Tetragonal La4Pd5In from first principles

La4Pd5In was modelled from Sc4Pd5In (P4/mmm) by replacing Sc by La.

We optimised the atoms and lattice with plane-wave r2SCAN in our DFT code, keeping the symmetry. For comparison we relaxed it with the hybrid HSE06 (our DFT code), PBEsol (our DFT code) and the machine-learned potential SevenNet-l3i5.

Computing times, on virtual CPUs of a shared AMD EPYC server
Method | k-points | One run
r2SCAN (our DFT code) | 10×10×2 | 89 s on 1 CPU
PBEsol (our DFT code) | 10×10×2 | 50 s on 1 CPU
r2SCAN+SOC (our DFT code) | 10×10×2 | 1.9 min on 2 CPUs
r2SCAN-L (VASP) | 10×10×2 | not given
HSE06 (our DFT code) | 10×10×2 | 56 s on 8 CPUs
SevenNet-l3i5 | n/a | under 1 s on 1 CPU
One run is the wall time to compute the 10-atom cell from scratch, at fixed geometry with those k-points, plus any analysis of its bands, orbitals and charges, which differs between methods.

A machine-learned potential finds that this structure, once disturbed, distorts and gains at least 95 meV per atom. HSE06 tends to make a metal's bands too wide and its moments too large, so a GGA is often nearer to measurement. The density of states is a broadened average over interpolated bands, and can be 20% or more from the value at the Fermi level itself.

Property | r2SCAN | HSE06 | PBEsol | SevenNet-l3i5
Formation energy (eV/atom) | −0.718 | −0.828 | −0.651 | −0.721
Volume per atom (Å³) | 23.27 | 23.45 | 22.31 | 23.60
Bulk modulus (GPa) | 78 | n/a | 84 | 69
Density of states at E_F (states/eV per atom) | 0.70 | 0.59 | 0.77 | n/a
Shear modulus (GPa) | 16 | n/a | n/a | 8
Debye temperature from elasticity (K) | 163 | n/a | n/a | 113
Highest phonon at Γ (cm⁻¹) | n/a | n/a | 144 | 129

It has no band gap in r2SCAN. It has none in HSE06 either. PBEsol in the program GPAW has no result, as it didn't converge within the allowed steps.

At 0 K, PBEsol finds no imaginary vibration at the zone centre, though SevenNet-l3i5 finds it unstable, with imaginary vibration in a supercell of 40 atoms (down to 32i cm⁻¹).

The crystal is tetragonal (P4/mmm). Its primitive cell in extended XYZ format, in Å:
10
Lattice="3.5947 0 0 0 3.5947 0 0 0 18.0078" pbc="T T T"
La 0 0 1.881
La 0 0 16.127
La 0 0 5.648
La 0 0 12.36
Pd 1.797 1.797 0
Pd 1.797 1.797 3.712
Pd 1.797 1.797 14.295
Pd 1.797 1.797 7.577
Pd 1.797 1.797 10.431
In 0 0 9.004